Relaxed structures: WTe2

In WTe2, one Te atom in 16 was replaced by As, Se or Br. All runs used one cell of 24 atoms, in which the atoms and the lattice relaxed.

As substituting for Te in WTe2 (P63/mmc), 1 in 16, relaxed in rev-vdW-DF2 (VASP):
{"group": "P3m1", "cell": {"a": 7.066, "c": 13.847}, "sites": [["As", "1a", 0, 0, 0.6276], ["Te", "1a", 0, 0, 0.8814], ["Te", "1c", "2/3", "1/3", 0.1224], ["Te", "1c", "2/3", "1/3", 0.3847], ["Te", "3d", 0.0003, 0.5001, 0.8749], ["Te", "3d", 0.0021, 0.501, 0.6151], ["Te", "3d", 0.1655, 0.331, 0.3855], ["Te", "3d", 0.1671, 0.3342, 0.1218], ["W", "1a", 0, 0, 0.2531], ["W", "1c", "2/3", "1/3", 0.7442], ["W", "3d", 0.001, 0.5005, 0.2543], ["W", "3d", 0.161, 0.322, 0.7439]]}

Se substituting for Te in WTe2 (P63/mmc), 1 in 16, relaxed in rev-vdW-DF2 (VASP):
{"group": "P3m1", "cell": {"a": 7.041, "c": 14.088}, "sites": [["Se", "1a", 0, 0, 0.633], ["Te", "1a", 0, 0, 0.8818], ["Te", "1c", "2/3", "1/3", 0.1208], ["Te", "1c", "2/3", "1/3", 0.38], ["Te", "3d", 0.0006, 0.5003, 0.619], ["Te", "3d", 0.0013, 0.5007, 0.8769], ["Te", "3d", 0.1662, 0.3323, 0.3803], ["Te", "3d", 0.1669, 0.3338, 0.1206], ["W", "1a", 0, 0, 0.25], ["W", "1c", "2/3", "1/3", 0.7482], ["W", "3d", 0.0004, 0.5002, 0.2506], ["W", "3d", 0.1628, 0.3255, 0.7481]]}

Br substituting for Te in WTe2 (P63/mmc), 1 in 16, relaxed in rev-vdW-DF2 (VASP):
{"group": "P3m1", "cell": {"a": 7.023, "c": 14.206}, "sites": [["Br", "1a", 0, 0, 0.6082], ["Te", "1a", 0, 0, 0.8978], ["Te", "1c", "2/3", "1/3", 0.1209], ["Te", "1c", "2/3", "1/3", 0.3813], ["Te", "3d", 0.0064, 0.5032, 0.6243], ["Te", "3d", 0.0103, 0.5051, 0.8712], ["Te", "3d", 0.1666, 0.3332, 0.3797], ["Te", "3d", 0.1674, 0.3349, 0.1225], ["W", "1a", 0, 0, 0.2506], ["W", "1c", "2/3", "1/3", 0.7487], ["W", "3d", 0.1419, 0.2838, 0.7486], ["W", "3d", 0.5011, 0.0021, 0.2513]]}
